Relaxed structures: PtPd2NiGe4

Biaxial strain was applied to PtPd2NiGe4 in the (001) plane. Positive strain is tensile. Indices refer to the conventional cell of the ordered crystal (Pm). The atoms and the rest of the lattice relaxed, so that the only stress is the imposed one.

PtPd2NiGe4 (Pm), -0.5% biaxial strain in the (001) plane, relaxed in PBE:
{"group": "Pm", "cell": {"a": 5.665, "b": 3.613, "c": 6.216, "beta": 90.05}, "sites": [["Ge", "1a", 0.1753, 0, 0.4053], ["Ge", "1a", 0.702, 0, 0.0924], ["Ge", "1b", 0.3111, 0.5, 0.9254], ["Ge", "1b", 0.8178, 0.5, 0.5736], ["Ni", "1b", 0.9973, 0.5, 0.1948], ["Pd", "1a", 0.0039, 0, 0.8134], ["Pd", "1b", 0.4936, 0.5, 0.3047], ["Pt", "1a", 0.4989, 0, 0.6903]]}

PtPd2NiGe4 (Pm), +0.5% biaxial strain in the (001) plane, relaxed in PBE:
{"group": "Pm", "cell": {"a": 5.722, "b": 3.649, "c": 6.145, "beta": 90.0}, "sites": [["Ge", "1a", 0.1762, 0, 0.4032], ["Ge", "1a", 0.7014, 0, 0.0938], ["Ge", "1b", 0.3103, 0.5, 0.9229], ["Ge", "1b", 0.8172, 0.5, 0.5757], ["Ni", "1b", 0.9977, 0.5, 0.195], ["Pd", "1a", 0.0044, 0, 0.814], ["Pd", "1b", 0.4936, 0.5, 0.3049], ["Pt", "1a", 0.4991, 0, 0.6904]]}

PtPd2NiGe4 (Pm), +1% biaxial strain in the (001) plane, relaxed in PBE:
{"group": "Pm", "cell": {"a": 5.75, "b": 3.667, "c": 6.11, "beta": 90.02}, "sites": [["Ge", "1a", 0.1768, 0, 0.5978], ["Ge", "1a", 0.7011, 0, 0.9055], ["Ge", "1b", 0.3099, 0.5, 0.0784], ["Ge", "1b", 0.8167, 0.5, 0.4232], ["Ni", "1b", 0.998, 0.5, 0.8048], ["Pd", "1a", 0.0047, 0, 0.1857], ["Pd", "1b", 0.4936, 0.5, 0.695], ["Pt", "1a", 0.4992, 0, 0.3096]]}

PtPd2NiGe4 (Pm), +1% biaxial strain in the (001) plane, other dimensions held, relaxed in PBE:
{"group": "Pm", "cell": {"a": 5.75, "b": 3.667, "c": 6.18, "beta": 90.03}, "sites": [["Ge", "1a", 0.1774, 0, 0.4035], ["Ge", "1a", 0.7025, 0, 0.0938], ["Ge", "1b", 0.3096, 0.5, 0.9226], ["Ge", "1b", 0.8156, 0.5, 0.576], ["Ni", "1b", 0.999, 0.5, 0.196], ["Pd", "1a", 0.0035, 0, 0.8133], ["Pd", "1b", 0.4945, 0.5, 0.304], ["Pt", "1a", 0.498, 0, 0.6908]]}
